Trigonal Ta2TiGe3C6 from first principles

Ta2TiGe3C6 was derived from Ta2TiSi3C6 (P3m1; itself made from SiC by substitution) by replacing Si by Ge.

We optimised the atoms and lattice with plane-wave r2SCAN in our DFT code, keeping the symmetry. For comparison we relaxed it with PBEsol (our DFT code) and the machine-learned potential PET-MAD-S 1.6.

Computing times, on virtual CPUs of a shared AMD EPYC server
Method | k-points | One run
r2SCAN (our DFT code) | 12×12×2 | 71 s on 1 CPU
r2SCAN (VASP) | 12×12×2 | not given
PBEsol (our DFT code) | 12×12×2 | 54 s on 1 CPU
HSE06 (our DFT code) | 11×11×2 | 77 s on 6 CPUs
PET-MAD-S 1.6 | n/a | under 1 s on 1 CPU
PBEsol+DMFT (w2dynamics) | 14×14×2 | not given
One run is the wall time to compute the 12-atom cell from scratch, at fixed geometry with those k-points, plus any analysis of its bands, orbitals and charges, which differs between methods. DMFT's k-points and times are for primitive cells, which can have fewer atoms, and one run covers its bands and all the iterations of its loop.

The formation energy's elemental references include diamond-cubic C. The density of states is a broadened average over interpolated bands, and can be 20% or more from the value at the Fermi level itself.

The crystal is trigonal, P3m1 (No. 156), with a = 3.289 Å, c = 16.576 Å. Its sites are C 1b (1/3, 2/3, 0.8771), 1b (1/3, 2/3, 0.3766), 1c (2/3, 1/3, 0.7027), 1a (0, 0, 0.2171), 1a (0, 0, 0.5358), 1c (2/3, 1/3, 0.0385); Ge 1a (0, 0, 0.3401), 1b (1/3, 2/3, 0.5004), 1b (1/3, 2/3, 0.9997); Ti 1a (0, 0, 0.6636); Ta 1c (2/3, 1/3, 0.8265), 1c (2/3, 1/3, 0.1681).

At 0 K, PET-MAD-S 1.6 finds no imaginary vibration in a supercell of 48 atoms. In r2SCAN it is unstable against its elements.

Property | Method and value
Formation energy (eV/atom) | r2SCAN gives 0.156, PBEsol gives 0.271, PET-MAD-S 1.6 gives 0.141
Volume per atom (Å³) | r2SCAN gives 12.94, PBEsol gives 12.81, PET-MAD-S 1.6 gives 12.95
Bulk modulus (GPa) | PET-MAD-S 1.6 gives 179
Density of states within 0.4 eV of E_F (states/eV per atom) | r2SCAN gives 0.28, PBEsol gives 0.30

It has no band gap in r2SCAN. It has none in HSE06 either. Dynamical mean-field theory (PBEsol+DMFT in w2dynamics; U = 3.7 eV and J = 0.57 eV on Ti d) describes the paramagnet at 600 K. Such results depend on U and J. The paramagnet is a Fermi liquid. It has a mass enhancement of 1.0 and no large unscreened d moment.